Computed properties of RuFeSe4 (P2/m)

RuFeSe4 was built from RuFeTe4 (P2/m; itself made from FeTe2 by substitution) by replacing Te by Se.

The geometry is from LDA (our DFT code, 420 eV cutoff) under symmetry constraints. Single-point runs followed with the hybrid HSE06 (VASP). Values from PBEsol+U (Quantum ESPRESSO; U = 4.5 eV on Fe 3d with ortho-atomic projectors) and the machine-learned potential MACE-MPA-0 follow a separate relaxation.

Computing times, on virtual CPUs of a shared Intel Xeon (Granite Rapids) server
Method | k-points | One run
LDA (our DFT code) | 5×7×4 | 32 s on 1 CPU
PBEsol+U (Quantum ESPRESSO) | 5×7×4 | not given
r2SCAN (our DFT code) | 5×7×4 | 41 s on 1 CPU
HSE06 (VASP) | 3×4×2 | not given
MACE-MPA-0 | n/a | under 1 s on 1 CPU
One run is the wall time to compute the 6-atom cell from scratch, at fixed geometry with those k-points, plus any analysis of its bands, orbitals and charges, which differs between methods.

The HSE06 k-mesh misses a band edge, which was reached by a step of 0.08 eV along the LDA bands. The properties listed below are for a state with no moment on Fe. In PBEsol+U, the conduction edge lies off the points of symmetry and was only roughly located, which at times puts the electron mass 10% or more off. In PBEsol+U, the valence edge lies off the points of symmetry and was only roughly located, which at times puts the hole mass 10% or more off.

{"space_group": "P2/m (No. 10)", "abc_angstrom": [4.767, 3.615, 5.779], "angles": [90, 90.07, 90], "sites": [["Fe", "1a", 0, 0, 0], ["Ru", "1h", 0.5, 0.5, 0.5], ["Se", "2m", 0.2069, 0, 0.6378], ["Se", "2n", 0.2768, 0.5, 0.1241]]}

Fe has 6 Se at 2.32 to 2.35 Å; Ru has 6 Se at 2.42 Å.

Property | Method and value
Band gap (eV) | LDA gives 0.29, HSE06 gives 1.42, PBEsol+U gives 0.64
Formation energy (eV/atom) | LDA gives −0.492, MACE-MPA-0 gives −0.330
Volume per atom (Å³) | LDA gives 16.60, PBEsol+U gives 17.25, MACE-MPA-0 gives 17.87
Bulk modulus (GPa) | LDA gives 152, MACE-MPA-0 gives 114
Harmonic-mean electron mass (m_e) | PBEsol+U gives 0.522
Harmonic-mean hole mass (m_e) | PBEsol+U gives 0.46
Shear modulus (GPa) | LDA gives 98, MACE-MPA-0 gives 75

All-electron PBE in the program FLEUR disagrees on the harmonic-mean electron mass, giving 1.354 m_e.

At 0 K, LDA finds no imaginary vibration at the zone centre.